Crystal record: Cs2K2ZnAs2 (R-3m)

Cs2K2ZnAs2 was modelled from Cs2K2ZnSb2 (R-3m) by replacing Sb by As.

Method
Our DFT code relaxed the cell in HSE06, with our DFT code's soft PAW datasets, plane waves to 420 eV, Gaussian smearing of 0.02 eV. That geometry also served for TPSS (VASP). A copy was also relaxed with r2SCAN (our DFT code) and the machine-learned potential SevenNet-0.

Computing times, on virtual CPUs of a shared AMD EPYC server
Method | k-points | One run
HSE06 (our DFT code) | 5×5×5 | 55 s on 4 CPUs
r2SCAN (our DFT code) | 5×5×5 | 53 s on 1 CPU
TPSS (VASP) | 5×5×5 | not given
DD-r2SCANH (VASP) | 3×3×3 | not given
SevenNet-0 | n/a | under 1 s on 1 CPU
One run is the wall time to compute the 7-atom cell from scratch, at fixed geometry with those k-points, plus any analysis of its bands, orbitals and charges, which differs between methods. One run of DD-r2SCANH (VASP) leaves out the run for its permittivity.

Structure
The crystal is trigonal (R-3m). Its primitive cell in POSCAR format:
Cs2K2ZnAs2
1.0
3.079 5.3331 0
-3.079 5.3331 0
0 -3.5554 8.9181
K Zn As Cs
2 1 2 2
Direct
0.2079 0.2079 0.6238
0.7921 0.7921 0.3762
0 0 0
0.0864 0.0864 0.2591
0.9136 0.9136 0.7409
0.3819 0.3819 0.1458
0.6181 0.6181 0.8542

Stability
At 0 K, HSE06 finds no imaginary vibration at the zone centre.

Properties
Property | Method and value
Band gap (eV) | HSE06 gives 1.28, r2SCAN gives 1.13, TPSS gives 0.93
Formation energy (eV/atom) | HSE06 gives −0.485, r2SCAN gives −0.570, SevenNet-0 gives −0.435
Volume per atom (Å³) | HSE06 gives 41.84, r2SCAN gives 41.11, SevenNet-0 gives 43.47
Bulk modulus (GPa) | SevenNet-0 gives 12
Harmonic-mean electron mass (m_e) | r2SCAN gives 0.280
Harmonic-mean hole mass (m_e) | r2SCAN gives 1.72
Shear modulus (GPa) | SevenNet-0 gives 6
Debye temperature from elasticity (K) | SevenNet-0 gives 131

In HSE06 the gap is indirect. The hybrid DD-r2SCANH in the program VASP disagrees on the band gap, giving 1.95 eV. LDA in the program GPAW disagrees on the volume per atom, giving 37.14 Å³.